Relaxed structures: PbSn4Te5

Films of PbSn4Te5 with (110) faces were cut to different thicknesses. Each has the bulk's composition, and bare surfaces. Indices refer to the conventional cell of the ordered crystal (I4/mmm). On the cubic axes of the simpler crystal in which Sn and Pb aren't told apart, (110) is of the type {100}. The in-plane lattice was held at the bulk's, and all atoms relaxed.

PbSn4Te5 (I4/mmm), relaxed in PBE (Quantum ESPRESSO):
{"group": "I4/mmm", "cell": {"a": 4.549, "c": 32.177}, "sites": [["Pb", "2a", 0, 0, 0], ["Sn", "4e", 0, 0, 0.2004], ["Sn", "4e", 0, 0, 0.3994], ["Te", "2b", 0, 0, 0.5], ["Te", "4e", 0, 0, 0.1017], ["Te", "4e", 0, 0, 0.3002]]}

PbSn4Te5 (I4/mmm), relaxed in RPBE (SIESTA):
{"group": "I4/mmm", "cell": {"a": 4.628, "c": 32.741}, "sites": [["Pb", "2a", 0, 0, 0], ["Sn", "4e", 0, 0, 0.2004], ["Sn", "4e", 0, 0, 0.3994], ["Te", "2b", 0, 0, 0.5], ["Te", "4e", 0, 0, 0.1017], ["Te", "4e", 0, 0, 0.3002]]}

The (110) surface of PbSn4Te5 (I4/mmm), 6.4 Å film, relaxed in PBE (Quantum ESPRESSO):
20
Lattice="6.434 0 0 -3.217 16.0897 0 0 0 16.222" pbc="T T F"
Te 0 0 6.434
Te 3.217 3.257 6.511
Te 0 6.432 6.512
Te 3.217 9.658 6.512
Te 0 12.832 6.511
Pb 3.217 0 6.744
Sn 0 3.214 6.757
Sn 3.217 6.456 6.761
Sn 0 9.634 6.761
Sn 3.217 12.875 6.757
Pb 0 0 9.478
Sn 3.217 3.214 9.464
Sn 0 6.456 9.461
Sn 3.217 9.634 9.461
Sn 0 12.875 9.464
Te 0 3.257 9.711
Te 3.217 6.432 9.71
Te 0 9.658 9.71
Te 3.217 12.832 9.711
Te 3.217 0 9.788

The (110) surface of PbSn4Te5 (I4/mmm), 6.4 Å film, relaxed in RPBE (SIESTA):
20
Lattice="6.5453 0 0 -3.2727 16.37 0 0 0 16.222" pbc="T T F"
Te 0 0 6.405
Te 3.273 3.313 6.484
Te 0 6.547 6.486
Te 3.273 9.823 6.486
Te 0 13.057 6.484
Pb 3.273 0 6.72
Sn 0 3.27 6.738
Sn 3.273 6.569 6.738
Sn 0 9.801 6.738
Sn 3.273 13.1 6.738
Pb 0 0 9.502
Sn 3.273 3.27 9.484
Sn 0 6.569 9.484
Sn 3.273 9.801 9.484
Sn 0 13.1 9.484
Te 0 3.313 9.738
Te 3.273 6.547 9.736
Te 0 9.823 9.736
Te 3.273 13.057 9.738
Te 3.273 0 9.817

The (110) surface of PbSn4Te5 (I4/mmm), 9.7 Å film, relaxed in PBE (Quantum ESPRESSO):
30
Lattice="6.434 0 0 -3.217 16.0897 0 0 0 19.444" pbc="T T F"
Te 0 0 6.474
Pb 3.217 0 6.574
Te 3.217 3.265 6.556
Te 0 6.431 6.561
Sn 3.217 6.449 6.646
Sn 0 9.64 6.646
Te 3.217 9.658 6.561
Te 0 12.824 6.556
Sn 0 3.227 6.65
Sn 3.217 12.863 6.65
Pb 0 0 9.722
Te 3.217 0 9.722
Sn 3.217 3.215 9.722
Te 0 3.263 9.722
Te 3.217 6.428 9.722
Sn 0 6.456 9.722
Sn 3.217 9.634 9.722
Te 0 9.662 9.722
Te 3.217 12.826 9.722
Sn 0 12.875 9.722
Sn 0 3.227 12.794
Sn 3.217 6.449 12.798
Sn 0 9.64 12.798
Sn 3.217 12.863 12.794
Pb 3.217 0 12.87
Te 3.217 3.265 12.888
Te 0 6.431 12.883
Te 3.217 9.658 12.883
Te 0 12.824 12.888
Te 0 0 12.97

The (110) surface of PbSn4Te5 (I4/mmm), 9.7 Å film, relaxed in RPBE (SIESTA):
30
Lattice="6.5453 0 0 -3.2727 16.37 0 0 0 19.444" pbc="T T F"
Te 0 0 6.418
Pb 3.273 0 6.512
Te 3.273 3.324 6.499
Te 0 6.545 6.502
Te 3.273 9.825 6.502
Te 0 13.046 6.499
Sn 0 3.287 6.595
Sn 3.273 6.562 6.59
Sn 0 9.808 6.59
Sn 3.273 13.083 6.595
Pb 0 0 9.722
Te 3.273 0 9.722
Te 0 3.321 9.722
Sn 3.273 3.272 9.722
Te 3.273 6.539 9.722
Sn 0 6.572 9.722
Te 0 9.831 9.722
Sn 3.273 9.798 9.722
Te 3.273 13.049 9.722
Sn 0 13.098 9.722
Sn 0 3.287 12.849
Sn 3.273 13.083 12.849
Pb 3.273 0 12.932
Te 3.273 3.324 12.945
Te 0 6.545 12.942
Sn 3.273 6.562 12.854
Sn 0 9.808 12.854
Te 3.273 9.825 12.942
Te 0 13.046 12.945
Te 0 0 13.026

The (110) surface of PbSn4Te5 (I4/mmm), 12.9 Å film, relaxed in PBE (Quantum ESPRESSO):
40
Lattice="6.434 0 0 -3.217 16.0897 0 0 0 22.666" pbc="T T F"
Te 0 0 6.362
Te 3.217 3.262 6.468
Te 0 6.433 6.469
Te 3.217 9.657 6.469
Te 0 12.828 6.468
Pb 3.217 0 6.612
Sn 0 3.214 6.68
Sn 3.217 6.46 6.688
Sn 0 9.629 6.688
Sn 3.217 12.875 6.68
Pb 0 0 9.487
Sn 3.217 3.223 9.484
Sn 0 6.454 9.484
Sn 3.217 9.636 9.484
Sn 0 12.867 9.484
Te 3.217 0 9.693
Te 0 3.259 9.673
Te 3.217 6.433 9.678
Te 0 9.657 9.678
Te 3.217 12.831 9.673
Te 0 0 12.973
Te 3.217 3.259 12.993
Te 0 6.433 12.988
Te 3.217 9.657 12.988
Te 0 12.831 12.993
Pb 3.217 0 13.179
Sn 0 3.223 13.182
Sn 3.217 6.454 13.182
Sn 0 9.636 13.182
Sn 3.217 12.867 13.182
Sn 3.217 3.214 15.986
Sn 0 6.46 15.978
Sn 3.217 9.629 15.978
Sn 0 12.875 15.986
Pb 0 0 16.054
Te 0 3.262 16.198
Te 3.217 6.433 16.197
Te 0 9.657 16.197
Te 3.217 12.828 16.198
Te 3.217 0 16.304

The (110) surface of PbSn4Te5 (I4/mmm), 12.9 Å film, relaxed in RPBE (SIESTA):
40
Lattice="6.5453 0 0 -3.2727 16.37 0 0 0 22.666" pbc="T T F"
Te 0 0 6.255
Te 3.273 3.316 6.363
Te 0 6.547 6.368
Te 3.273 9.823 6.368
Te 0 13.054 6.363
Pb 3.273 0 6.516
Sn 0 3.268 6.587
Sn 3.273 6.574 6.589
Sn 0 9.796 6.589
Sn 3.273 13.102 6.587
Pb 0 0 9.423
Sn 3.273 3.276 9.416
Sn 0 6.567 9.421
Sn 3.273 9.803 9.421
Sn 0 13.094 9.416
Te 3.273 0 9.649
Te 0 3.314 9.621
Te 3.273 6.546 9.622
Te 0 9.824 9.622
Te 3.273 13.056 9.621
Te 0 0 13.017
Te 3.273 3.314 13.045
Te 0 6.546 13.044
Te 3.273 9.824 13.044
Te 0 13.056 13.045
Pb 3.273 0 13.243
Sn 0 3.276 13.25
Sn 3.273 6.567 13.245
Sn 0 9.803 13.245
Sn 3.273 13.094 13.25
Pb 0 0 16.15
Sn 3.273 3.268 16.079
Sn 0 6.574 16.077
Sn 3.273 9.796 16.077
Sn 0 13.102 16.079
Te 0 3.316 16.303
Te 3.273 6.547 16.298
Te 0 9.823 16.298
Te 3.273 13.054 16.303
Te 3.273 0 16.411
